Relaxed structures: BaSnZnSb2

In BaSnZnSb2, one Sb atom in 12 (8-fold site) was replaced by S or Se. All runs used one cell of 30 atoms, in which the atoms and the lattice relaxed.

BaSnZnSb2 (Cc), relaxed in r2SCAN:
{"group": "Cc", "cell": {"a": 4.751, "b": 17.867, "c": 7.489, "beta": 90.01}, "sites": [["Ba", "4a", 0.5, 0.3133, 0.9979], ["Sb", "4a", 0.0003, 0.1685, 0.9829], ["Sb", "4a", 0.4998, 0.0441, 0.5326], ["Sn", "4a", 0.4998, 0.4709, 0.7008], ["Zn", "4a", 0.0002, 0.3986, 0.3796]]}

BaSnZnSb2 (Cc), relaxed in PBEsol:
{"group": "Cc", "cell": {"a": 4.763, "b": 17.381, "c": 7.231, "beta": 90.07}, "sites": [["Ba", "4a", 0.4997, 0.3116, 0.4979], ["Sb", "4a", 0.0002, 0.1665, 0.5086], ["Sb", "4a", 0.4991, 0.0469, 0.9879], ["Sn", "4a", 0.0005, 0.0217, 0.2902], ["Zn", "4a", 0.0004, 0.3973, 0.1216]]}

BaSnZnSb2 (Cc), relaxed in HSE06:
{"group": "Cc", "cell": {"a": 4.763, "b": 17.815, "c": 7.448, "beta": 90.01}, "sites": [["Ba", "4a", 0.5, 0.3129, 0.9972], ["Sb", "4a", 0.0002, 0.1679, 0.9848], ["Sb", "4a", 0.4998, 0.0454, 0.5284], ["Sn", "4a", 0.4998, 0.4734, 0.7017], ["Zn", "4a", 0.0002, 0.3991, 0.3817]]}

S substituting for Sb (8-fold site) in BaSnZnSb2 (Cc), 1 in 12, relaxed in r2SCAN:
30
Lattice="4.7749 -0.0493 -7.4299 -7.171 -8.8711 -0.0653 -7.1729 8.8727 0.0527" pbc="T T T"
Ba -4.715 -3.284 -7.437
Ba -0.068 -3.279 -7.444
Sb -2.385 -5.91 -7.34
Sb -4.787 2.912 -7.31
Sb -0.018 2.913 -7.271
Zn -7.186 1.736 -6.572
Zn 2.409 1.74 -6.534
Zn -2.413 2.084 -6.259
Sn -4.755 -0.45 -5.275
Sn -9.564 -0.533 -5.215
Sn -0.029 -0.415 -5.237
Sb -4.788 -8.124 -3.986
Sb -7.121 0.733 -3.977
Sb -2.434 0.787 -3.893
Ba -7.145 -5.57 -3.688
Ba -2.374 -5.616 -3.748
Sb -4.751 -2.997 -3.662
Sb -9.57 -3.041 -3.628
Ba -4.829 3.321 -3.621
Sb -7.202 5.904 -3.609
Zn -7.165 -1.864 -2.93
Zn -2.397 -1.834 -2.816
Zn -4.792 7.05 -2.809
Sn 0.001 0.495 -1.484
Sn -9.483 0.367 -1.387
Sn -4.895 0.379 -1.367
S -7.163 -1.124 -0.649
Sb -11.999 -0.81 -0.249
Sb -2.352 -0.794 -0.215
Ba -7.18 5.586 0.02

S substituting for Sb (8-fold site) in BaSnZnSb2 (Cc), 1 in 12, relaxed in PBEsol:
30
Lattice="4.7732 -0.0182 -7.202 -7.1725 -8.6206 -0.0305 -7.1694 8.6182 0.0162" pbc="T T T"
Ba -4.702 -3.185 -7.206
Sb -2.391 -5.748 -7.136
Sb -4.778 2.81 -7.145
Sb -0.017 2.818 -7.116
Zn -7.181 1.737 -6.381
Zn 2.397 1.746 -6.334
Zn -2.406 1.912 -6.137
Sn -4.761 -0.319 -5.176
Sn -0.025 -0.293 -5.156
Sn -9.57 -0.382 -5.118
Sb -4.804 -7.839 -3.718
Sb -7.115 0.786 -3.736
Sb -2.422 0.806 -3.653
Ba -7.153 -5.378 -3.591
Ba -2.389 -5.418 -3.626
Sb -0.028 -2.852 -3.567
Ba -4.804 3.275 -3.578
Sb -9.553 -2.883 -3.532
Sb -4.77 -2.86 -3.542
Zn -7.165 -1.777 -2.759
Zn -2.394 -1.789 -2.699
Zn -4.797 6.834 -2.727
Sn -9.512 0.252 -1.49
Sn -4.864 0.275 -1.46
Sn 0.006 0.351 -1.513
S -7.185 -0.998 -0.443
Sb -11.982 -0.836 -0.102
Sb -2.35 -0.819 -0.064
Ba -4.864 -3.152 -0.013
Ba -7.174 5.377 -0.02

S substituting for Sb (8-fold site) in BaSnZnSb2 (Cc), 1 in 12, relaxed in HSE06:
30
Lattice="4.7911 -0.0339 -7.3798 -7.2034 -8.8307 -0.052 -7.2063 8.8332 0.0283" pbc="T T T"
Ba -0.08 -3.252 -7.385
Ba -4.728 -3.246 -7.379
Sb -2.401 -5.877 -7.297
Sb -4.811 2.886 -7.3
Sb -0.019 2.891 -7.248
Zn -7.227 1.732 -6.557
Zn 2.42 1.733 -6.512
Zn -2.426 1.993 -6.29
Sn -9.61 -0.472 -5.193
Sn -4.805 -0.393 -5.245
Sn -0.019 -0.36 -5.206
Sb -4.801 -8.049 -3.907
Sb -7.159 0.778 -3.916
Sb -2.452 0.807 -3.85
Ba -2.391 -5.557 -3.722
Ba -7.184 -5.54 -3.652
Sb -9.607 -2.995 -3.608
Sb -4.787 -2.954 -3.636
Sb -0.025 -2.933 -3.641
Ba -4.844 3.327 -3.62
Zn -7.204 -1.812 -2.884
Zn -2.412 -1.801 -2.811
Zn -4.815 7.034 -2.825
Sn -0.004 0.435 -1.49
Sn -9.571 0.323 -1.436
Sn -4.904 0.333 -1.399
S -7.179 -1.087 -0.58
Sb -12.065 -0.833 -0.218
Sb -2.356 -0.821 -0.171
Ba -7.213 5.539 0.012

Se substituting for Sb (8-fold site) in BaSnZnSb2 (Cc), 1 in 12, relaxed in r2SCAN:
30
Lattice="4.8091 0.0097 -7.4388 -7.2358 -8.7873 -0.0032 -7.2343 8.786 -0.0255" pbc="T T T"
Ba -2.431 5.467 -7.45
Ba -4.795 -3.197 -7.409
Ba -0.047 -3.214 -7.409
Sb -4.839 2.897 -7.356
Sb -2.423 -5.78 -7.296
Sb -0.001 2.908 -7.32
Zn -2.423 1.749 -6.565
Zn -7.274 1.779 -6.599
Zn 2.43 1.779 -6.555
Sn -9.664 -0.474 -5.227
Sn -4.874 -0.407 -5.247
Sn 0.027 -0.416 -5.207
Sb -7.236 0.82 -3.971
Sb -2.436 0.785 -3.984
Sb -4.813 -7.989 -3.908
Ba -7.234 -5.494 -3.675
Ba -2.424 -5.482 -3.704
Ba -4.829 3.302 -3.706
Sb -9.642 -2.938 -3.564
Sb -4.834 -2.905 -3.576
Sb -7.241 5.839 -3.644
Zn -2.392 -1.761 -2.853
Zn -7.245 -1.722 -2.893
Zn -4.854 7.005 -2.866
Sn -9.728 0.377 -1.511
Sn -4.782 0.396 -1.507
Sn -0.013 0.483 -1.5
Se -7.193 -0.831 -0.413
Sb -12.146 -0.813 -0.238
Sb -2.354 -0.805 -0.201

Se substituting for Sb (8-fold site) in BaSnZnSb2 (Cc), 1 in 12, relaxed in PBEsol:
30
Lattice="4.8241 0.0083 -7.2014 -7.2349 -8.5589 0.0108 -7.2327 8.5572 -0.0079" pbc="T T T"
Ba -4.773 -3.151 -7.166
Ba -0.044 -3.164 -7.188
Sb -2.414 -5.689 -7.105
Sb -4.82 2.788 -7.137
Sb 0.003 2.797 -7.131
Zn -7.251 1.748 -6.354
Zn -2.408 1.672 -6.342
Zn 2.427 1.751 -6.34
Sn -9.648 -0.317 -5.107
Sn -4.849 -0.263 -5.15
Sn 0.029 -0.288 -5.141
Sb -2.413 0.818 -3.691
Sb -7.212 0.856 -3.668
Sb -4.833 -7.736 -3.645
Ba -7.228 -5.313 -3.576
Ba -2.424 -5.328 -3.591
Ba -4.811 3.257 -3.604
Sb -7.243 5.724 -3.552
Sb -9.636 -2.804 -3.484
Sb -4.824 -2.791 -3.496
Zn -7.23 -1.693 -2.764
Zn -2.386 -1.739 -2.723
Zn -4.855 6.807 -2.742
Sn -9.691 0.247 -1.529
Sn -4.777 0.267 -1.543
Sn -0.003 0.327 -1.532
Se -7.22 -0.837 -0.205
Sb -12.112 -0.843 -0.057
Sb -2.363 -0.839 -0.042
Ba -7.235 5.286 -0.017

Se substituting for Sb (8-fold site) in BaSnZnSb2 (Cc), 1 in 12, relaxed in HSE06:
30
Lattice="4.8236 0.0098 -7.3728 -7.2669 -8.7603 -0.009 -7.2649 8.7585 -0.0311" pbc="T T T"
Ba -2.445 5.432 -7.38
Sb -2.439 -5.779 -7.254
Ba -4.821 -3.193 -7.337
Ba -0.053 -3.215 -7.343
Sb -4.861 2.864 -7.313
Sb -0.008 2.875 -7.274
Zn -2.44 1.687 -6.554
Zn -7.312 1.758 -6.567
Zn 2.437 1.76 -6.519
Sn -9.706 -0.409 -5.193
Sn 0.02 -0.355 -5.186
Sn -4.905 -0.344 -5.225
Sb -2.454 0.813 -3.915
Sb -7.261 0.855 -3.895
Sb -4.843 -7.933 -3.84
Ba -2.44 -5.453 -3.673
Ba -4.848 3.312 -3.678
Ba -7.272 -5.468 -3.639
Sb -9.683 -2.903 -3.558
Sb -4.859 -2.874 -3.565
Sb -7.276 5.842 -3.639
Zn -7.277 -1.695 -2.879
Zn -4.88 6.999 -2.869
Zn -2.404 -1.741 -2.845
Sn -9.78 0.32 -1.521
Sn -4.788 0.339 -1.514
Sn -0.017 0.42 -1.504
Se -7.226 -0.856 -0.362
Sb -12.203 -0.841 -0.207
Sb -2.357 -0.837 -0.152
